Tetragonal CuSnOS from first principles

CuSnOS was built from CoGeOS (P4/nmm) by replacing Co by Cu, then replacing Ge by Sn.

Method
Structure relaxed by r2SCAN+rVV10 in the program VASP.

Computing times, on virtual CPUs of a shared Intel Xeon server
Method | k-points | One run
r2SCAN+rVV10 (VASP) | 11×11×3 | not given
TM (VASP) | 11×11×3 | not given
PBEsol+DMFT (w2dynamics) | 10×10×4 | 9.5 min on 8 CPUs
One run is the wall time to compute the 8-atom cell from scratch, at fixed geometry with those k-points, plus any analysis of its bands, orbitals and charges, which differs between methods. DMFT's k-points and times are for primitive cells, which can have fewer atoms, and one run covers its bands and all the iterations of its loop.

A machine-learned potential finds that this structure, once disturbed, distorts and gains at least 168 meV per atom. The formation energy's elemental references include the S8 molecule. The density of states is a broadened average over interpolated bands, and can be 20% or more from the value at the Fermi level itself.

Structure
The crystal is tetragonal (P4/nmm). Its primitive cell in POSCAR format:
CuSnOS
1.0
3.5323 0 0
0 3.5323 0
0 0 12.6453
O S Cu Sn
2 2 2 2
Direct
0 0 0
0.5 0.5 0
0.5 0 0.6018
0 0.5 0.3982
0.5 0 0.4201
0 0.5 0.5799
0.5 0 0.9011
0 0.5 0.0989

Properties
Property | r2SCAN+rVV10
Formation energy (eV/atom) | −0.643
Volume per atom (Å³) | 19.72
Density of states at E_F (states/eV per atom) | 0.38

It has no band gap in r2SCAN+rVV10, and the states at the Fermi level are mainly Cu d and S p. Dynamical mean-field theory (PBEsol+DMFT in w2dynamics; U = 9.4 eV and J = 0.98 eV on Cu d; a static U of 8 eV on O p and 3 eV on S p) describes the paramagnet at 600 K. Such results depend on U and J, and some true Mott insulators stay metals. The paramagnet is a Fermi liquid. It has a mass enhancement of 1.0 and no large unscreened d moment.